Relaxed structures: Mg2TiO4

The amount of Cl in Mg2TiO4 was varied, by putting it in place of one O atom in cells of 56 and 14 atoms. In each cell the atoms and the lattice relaxed.

Cl substituting for O in Mg2TiO4 (Fd-3m), 3.12% Cl, spin-polarized, relaxed in PBEsol:
{"group": "R3m", "cell": {"a": 11.922, "c": 14.644}, "sites": [["Cl", "3a", 0, 0, 0.3627], ["Mg", "3a", 0, 0, 0.6276], ["Mg", "9b", 0.0829, 0.1657, 0.7928], ["Mg", "9b", 0.1685, 0.3371, 0.959], ["Mg", "9b", 0.1761, 0.0881, 0.4688], ["Mg", "18c", 0.081, 0.412, 0.7911], ["O", "3a", 0, 0, 0.87], ["O", "9b", 0.0031, 0.5015, 0.3764], ["O", "9b", 0.005, 0.5025, 0.877], ["O", "9b", 0.0821, 0.1642, 0.5435], ["O", "9b", 0.0842, 0.1684, 0.045], ["O", "9b", 0.1675, 0.0838, 0.7091], ["O", "9b", 0.1779, 0.0889, 0.2007], ["O", "18c", 0.0012, 0.2496, 0.8765], ["O", "18c", 0.0846, 0.4149, 0.0453], ["Ti", "3a", 0, 0, 0.1841], ["Ti", "3a", 0, 0, 0.9988], ["Ti", "9b", 0.0035, 0.5018, 0.0027], ["Ti", "9b", 0.1667, 0.3334, 0.5848]]}

Cl substituting for O in Mg2TiO4 (Fd-3m), 12.5% Cl, spin-polarized, relaxed in PBEsol:
14
Lattice="0.0268 4.3216 4.3216 4.3216 0.0268 4.3216 4.3216 4.3216 0.0268" pbc="T T T"
Ti 0.081 0.081 0.081
Ti 1.703 1.703 1.703
Cl 3.153 3.153 3.153
Mg 5.563 3.312 3.312
O 5.348 5.348 3.315
Mg 3.312 5.563 3.312
O 5.348 3.315 5.348
O 3.315 5.348 5.348
Mg 5.448 5.448 5.448
O 7.623 5.508 5.508
O 5.508 7.623 5.508
Mg 3.312 3.312 5.563
O 5.508 5.508 7.623
O 7.636 7.636 7.636
